Relaxed structures: CuO

A uniaxial stress strained CuO along [001]. Positive strain is tensile. The atoms and the rest of the lattice relaxed, so that the only stress is the imposed one.

CuO (P42/mmc), -1.5% uniaxial strain along [001], relaxed in PBE (VASP):
{"group": "P4_2/mmc", "cell": {"a": 2.972, "c": 5.083}, "sites": [["Cu", "2c", 0, 0.5, 0], ["O", "2f", 0.5, 0.5, 0.25]]}

CuO (P42/mmc), -0.75% uniaxial strain along [001], relaxed in PBE (VASP):
{"group": "P4_2/mmc", "cell": {"a": 2.962, "c": 5.121}, "sites": [["Cu", "2c", 0, 0.5, 0], ["O", "2f", 0.5, 0.5, 0.25]]}

CuO (P42/mmc), +0.75% uniaxial strain along [001], relaxed in PBE (VASP):
{"group": "P4_2/mmc", "cell": {"a": 2.943, "c": 5.199}, "sites": [["Cu", "2c", 0, 0.5, 0], ["O", "2f", 0.5, 0.5, 0.25]]}

CuO (P42/mmc), +1.5% uniaxial strain along [001], relaxed in PBE (VASP):
{"group": "P4_2/mmc", "cell": {"a": 2.934, "c": 5.238}, "sites": [["Cu", "2c", 0, 0.5, 0], ["O", "2f", 0.5, 0.5, 0.25]]}

CuO (P42/mmc), +1.5% uniaxial strain along [001], other dimensions held, relaxed in PBE (VASP):
{"group": "P4_2/mmc", "cell": {"a": 2.952, "c": 5.238}, "sites": [["Cu", "2c", 0, 0.5, 0], ["O", "2f", 0.5, 0.5, 0.25]]}
